Computed properties of CdHgC2N4 (P-3m1)

CdHgC2N4 was built from CdCN2 (R-3m) by making a 3 + 3 superlattice of Cd and Hg (0001) planes.

How was it computed?
The geometry is from HSE06 (our DFT code, 420 eV cutoff) under symmetry constraints. Values from r2SCAN (our DFT code) follow a separate relaxation.

Computing times, on virtual CPUs of a shared AMD EPYC server
Method | k-points | One run
HSE06 (our DFT code) | 7×7×1 | 64 s on 4 CPUs
r2SCAN (our DFT code) | 7×7×1 | 51 s on 1 CPU
MS-PBEl (VASP) | 7×7×1 | not given
r2SCAN+D3(BJ) (VASP) | 7×7×1 | not given
DD-PBE0+SOC (our DFT code) | 4×4×1 | 4.1 min on 6 CPUs
One run is the wall time to compute the 24-atom cell from scratch, at fixed geometry with those k-points, plus any analysis of its bands, orbitals and charges, which differs between methods. One run of DD-PBE0+SOC (our DFT code) leaves out the run for its permittivity.

A machine-learned potential finds that this structure, once disturbed, distorts and gains at least 17 meV per atom. Spin-orbit coupling is left out of the properties listed below, though the crystal holds Hg. The formation energy's elemental references include diamond-cubic C.

Where are the atoms?
data_CdHgC2N4
_symmetry_space_group_name_H-M 'P-3m1'
_symmetry_Int_Tables_number 164
_cell_length_a 3.622
_cell_length_b 3.622
_cell_length_c 29.003
_cell_angle_alpha 90
_cell_angle_beta 90
_cell_angle_gamma 120
loop_
_atom_site_label
_atom_site_fract_x
_atom_site_fract_y
_atom_site_fract_z
C1 0.6667 0.3333 0.4159
C2 0.3333 0.6667 0.0826
C3 0 0 0.2477
N1 0.6667 0.3333 0.3737
N2 0.3333 0.6667 0.1248
N3 0 0 0.2055
N4 0 0 0.2899
N5 0.3333 0.6667 0.0404
N6 0.6667 0.3333 0.4581
Hg1 0.3333 0.6667 0.3318
Cd1 0.6667 0.3333 0.1652
Cd2 0 0 0
Hg2 0 0 0.5

What does the calculation predict?
Property | Method and value
Band gap (eV) | HSE06 gives 2.15, r2SCAN gives 1.35
Formation energy (eV/atom) | HSE06 gives 0.315, r2SCAN gives 0.210
Volume per atom (Å³) | HSE06 gives 13.73, r2SCAN gives 13.65
Harmonic-mean electron mass (m_e) | HSE06 gives 0.975, r2SCAN gives 1.068

In HSE06 the gap is indirect.

What is known of its stability?
At 0 K, PBEsol in our DFT code finds it unstable, with imaginary vibration at the zone centre (down to 89i cm⁻¹). In HSE06 it is unstable against its elements.